Relaxed structures: Cr6Rh5Pt

Films of Cr6Rh5Pt with (001) faces were cut to different thicknesses. Each has the bulk's composition, and bare surfaces. Indices refer to the conventional cell of the ordered crystal (Immm). On the tetragonal axes of the simpler crystal in which Rh and Pt aren't told apart, (001) is of the type {110}. The in-plane lattice was held at the bulk's, and all atoms relaxed.

The (001) surface of Cr6Rh5Pt (Immm), 5.6 Å film, spin-polarized, relaxed in PBEsol (doubtful):
12
Lattice="3.703 0 0 0 7.3269 0 0 0 16.7621" pbc="T T F"
Rh 1.852 0 6.494
Rh 1.852 3.663 6.512
Cr 0 1.853 6.593
Cr 0 5.474 6.593
Pt 0 0 8.381
Cr 1.852 1.848 8.381
Rh 0 3.663 8.381
Cr 1.852 5.479 8.381
Cr 0 1.853 10.169
Cr 0 5.474 10.169
Rh 1.852 0 10.268
Rh 1.852 3.663 10.25

The (001) surface of Cr6Rh5Pt (Immm), 11.2 Å film, spin-polarized, relaxed in PBEsol (doubtful):
24
Lattice="3.703 0 0 0 7.3269 0 0 0 22.3437" pbc="T T F"
Rh 1.852 0 6.475
Cr 0 1.853 6.544
Rh 1.852 3.663 6.484
Cr 0 5.474 6.544
Cr 1.852 1.857 8.342
Cr 1.852 5.47 8.342
Pt 0 0 8.364
Rh 0 3.663 8.373
Rh 1.852 0 10.248
Cr 0 1.847 10.235
Rh 1.852 3.663 10.239
Cr 0 5.48 10.235
Rh 0 0 12.104
Cr 1.852 1.817 12.109
Rh 0 3.663 12.096
Cr 1.852 5.51 12.109
Rh 1.852 0 13.971
Cr 0 1.806 14.001
Pt 1.852 3.663 13.979
Cr 0 5.521 14.001
Cr 1.852 1.81 15.799
Cr 1.852 5.516 15.799
Rh 0 0 15.86
Rh 0 3.663 15.869

The (001) surface of Cr6Rh5Pt (Immm), 16.7 Å film, spin-polarized, relaxed in PBEsol (doubtful):
36
Lattice="3.703 0 0 0 7.3269 0 0 0 27.9252" pbc="T T F"
Rh 1.852 0 6.435
Rh 1.852 3.663 6.441
Cr 0 1.856 6.532
Cr 0 5.471 6.532
Pt 0 0 8.332
Cr 1.852 1.857 8.317
Rh 0 3.663 8.338
Cr 1.852 5.47 8.317
Rh 1.852 0 10.219
Cr 0 1.844 10.219
Rh 1.852 3.663 10.207
Cr 0 5.483 10.219
Rh 0 0 12.083
Cr 1.852 1.819 12.077
Rh 0 3.663 12.074
Cr 1.852 5.507 12.077
Rh 1.852 0 13.963
Cr 0 1.802 13.963
Pt 1.852 3.663 13.963
Cr 0 5.525 13.963
Rh 0 0 15.842
Cr 1.852 1.819 15.849
Cr 1.852 5.507 15.849
Rh 0 3.663 15.851
Rh 1.852 0 17.706
Cr 0 1.844 17.706
Rh 1.852 3.663 17.718
Cr 0 5.483 17.706
Pt 0 0 19.593
Cr 1.852 1.857 19.609
Rh 0 3.663 19.587
Cr 1.852 5.47 19.609
Cr 0 1.856 21.393
Cr 0 5.471 21.393
Rh 1.852 0 21.49
Rh 1.852 3.663 21.484
